TiWNbCo9 (P4mm)

TiWNbCo9 was built from TiTaNbCo9 (P4mm; itself made from TiCo3 by substitution) by replacing Ta by W.

We optimised the atoms and lattice with plane-wave PBE in VASP, keeping the symmetry. We then ran r2SCAN (Quantum ESPRESSO) on the result. For comparison we relaxed it with the machine-learned potential MACE-MPA-0.

Computing times, on virtual CPUs of a shared server
Method | k-points | One run
PBE (VASP) | 9×9×3 | not given
r2SCAN (Quantum ESPRESSO) | 9×9×3 | 13 min on 12 CPUs
MACE-MPA-0 | n/a | under 1 s on 1 CPU
One run is the wall time to compute the 12-atom cell from scratch, at fixed geometry with those k-points, plus any analysis of its bands, orbitals and charges, which differs between methods.

The density of states is a broadened average over interpolated bands, and can be 20% or more from the value at the Fermi level itself. The properties listed below are for a state with no moment on Co.

The crystal is tetragonal (P4mm). Its primitive cell in fractional coordinates:
a, b, c = 3.6, 3.6, 10.784 Å; α, β, γ = 90°, 90°, 90°
Ti 0 0 0.3335
Co 0.5 0.5 0.001
Co 0.5 0 0.1651
Co 0 0.5 0.1651
Co 0.5 0.5 0.3315
Co 0.5 0 0.4969
Co 0 0.5 0.4969
Co 0.5 0.5 0.6679
Co 0.5 0 0.8379
Co 0 0.5 0.8379
Nb 0 0 0.6635
W 0 0 0.0028

Formation energy (eV/atom): PBE gives −0.177, MACE-MPA-0 gives −0.168
Volume per atom (Å³): PBE gives 11.65, MACE-MPA-0 gives 11.89
Bulk modulus (GPa): MACE-MPA-0 gives 222
Density of states within 0.4 eV of E_F (states/eV per atom): PBE gives 1.08, r2SCAN gives 0.97

It has no band gap in PBE, and the states at the Fermi level are mainly Co d.

At 0 K, MACE-MPA-0 finds no imaginary vibration in a supercell of 48 atoms.